Crystal record: CoPd5 (P-62m)

The starting structure is a calculated one from the Alexandria database (agm002144611).

How was it computed?
Structure relaxed by PBEsol in our DFT code. Relaxed separately: the hybrid HSE06 (our DFT code) and the machine-learned potential PET-OMat-S.

Computing times, on virtual CPUs of a shared AMD EPYC server
Method | k-points | One run
PBEsol (our DFT code) | 10×10×9 | 81 s on 1 CPU
r2SCAN (our DFT code) | 10×10×9 | 90 s on 1 CPU
MS-B86bl (VASP) | 10×10×9 | not given
HSE06 (our DFT code) | 8×8×7 | 1.9 min on 12 CPUs
PET-OMat-S | n/a | under 1 s on 1 CPU
PBEsol+DMFT (w2dynamics) | 10×10×10 | not given
One run is the wall time to compute the 6-atom cell from scratch, at fixed geometry with those k-points, plus any analysis of its bands, orbitals and charges, which differs between methods. DMFT's k-points and times are for primitive cells, which can have fewer atoms, and one run covers its bands and all the iterations of its loop.

HSE06 tends to make a metal's bands too wide and its moments too large, so a GGA is often nearer to measurement. The density of states is a broadened average over interpolated bands, and can be 20% or more from the value at the Fermi level itself. Bulk CoPd5 was computed with parallel spins. At its relaxed geometry under PBEsol, the lower of two antiparallel starts ends about 120 meV per magnetic atom higher, and no other order was tried. A review of the runs doubts the spin moment per atom, formation energy, density of states and volume per atom from HSE06 (our DFT code) and r2SCAN (our DFT code), as the run may have ended in a false, metastable or unconverged electronic or spin state.

Where are the atoms?
The crystal is hexagonal (P-62m). Its primitive cell in extended XYZ format, in Å:
6
Lattice="2.3464 0 4.0642 -4.6929 0 0 0 -4.428 0" pbc="T T T"
Co 0 0 0
Pd -2.346 0 1.355
Pd 0 0 2.709
Pd 0.767 -2.214 1.328
Pd -1.58 -2.214 2.736
Pd -1.533 -2.214 0

What is known of its stability?
At 0 K, PBEsol finds no imaginary vibration at the zone centre, though r2SCAN in our DFT code finds it unstable, with imaginary vibration at the zone centre (down to 181i cm⁻¹). In PBEsol it is unstable against its elements.

What does the calculation predict?
Property | Method and value
Formation energy (eV/atom) | PBEsol gives 0.052, HSE06 gives −0.145, PET-OMat-S gives 0.030
Spin moment per atom (μB) | PBEsol gives 0.65, HSE06 gives 0.67
Volume per atom (Å³) | PBEsol gives 14.08, HSE06 gives 14.65, PET-OMat-S gives 14.76
Bulk modulus (GPa) | PBEsol gives 205, PET-OMat-S gives 157
Density of states at E_F (states/eV per atom) | PBEsol gives 1.37, HSE06 gives 0.50

It has no band gap in PBEsol, and the states at the Fermi level are mainly Pd d and Co d. It has none in HSE06 either. Dynamical mean-field theory (PBEsol+DMFT in w2dynamics; U = 7.3 eV and J = 0.88 eV on Co d; U = 5.1 eV and J = 0.7 eV on Pd d) describes the paramagnet at 600 K. Such results depend on U and J. The paramagnet is a bad metal, in which d electrons of Co scatter too strongly to form quasiparticles, so it has no mass enhancement. It has unscreened d moments of up to 2.0 μB.